Relaxed structures: Ni4AlAs3

In Ni4AlAs3, every Al atom was replaced by Si, Zn or Ga. Each began in the structure of Ni4AlAs3, and the atoms and the lattice relaxed within its symmetry.

Ni4AlAs3 (P-6m2), relaxed in r2SCAN:
{"group": "P-6m2", "cell": {"a": 3.621, "c": 9.81}, "sites": [["Al", "1a", 0, 0, 0], ["As", "1b", 0, 0, 0.5], ["As", "2h", "1/3", "2/3", 0.2379], ["Ni", "2i", "2/3", "1/3", 0.1266], ["Ni", "2i", "2/3", "1/3", 0.3743]]}

Ni4SiAs3 (P-6m2), relaxed in PBEsol:
{"group": "P-6m2", "cell": {"a": 3.558, "c": 9.822}, "sites": [["As", "1b", 0, 0, 0.5], ["As", "2h", "1/3", "2/3", 0.2427], ["Ni", "2i", "2/3", "1/3", 0.1208], ["Ni", "2i", "2/3", "1/3", 0.3725], ["Si", "1a", 0, 0, 0]]}

Ni4ZnAs3 (P-6m2), relaxed in PBEsol:
{"group": "P-6m2", "cell": {"a": 3.594, "c": 9.8}, "sites": [["As", "1b", 0, 0, 0.5], ["As", "2h", "1/3", "2/3", 0.2398], ["Ni", "2i", "2/3", "1/3", 0.1301], ["Ni", "2i", "2/3", "1/3", 0.3765], ["Zn", "1a", 0, 0, 0]]}

Ni4GaAs3 (P-6m2), relaxed in PBEsol:
{"group": "P-6m2", "cell": {"a": 3.593, "c": 9.844}, "sites": [["As", "1b", 0, 0, 0.5], ["As", "2h", "1/3", "2/3", 0.2443], ["Ga", "1a", 0, 0, 0], ["Ni", "2i", "2/3", "1/3", 0.1276], ["Ni", "2i", "2/3", "1/3", 0.3749]]}
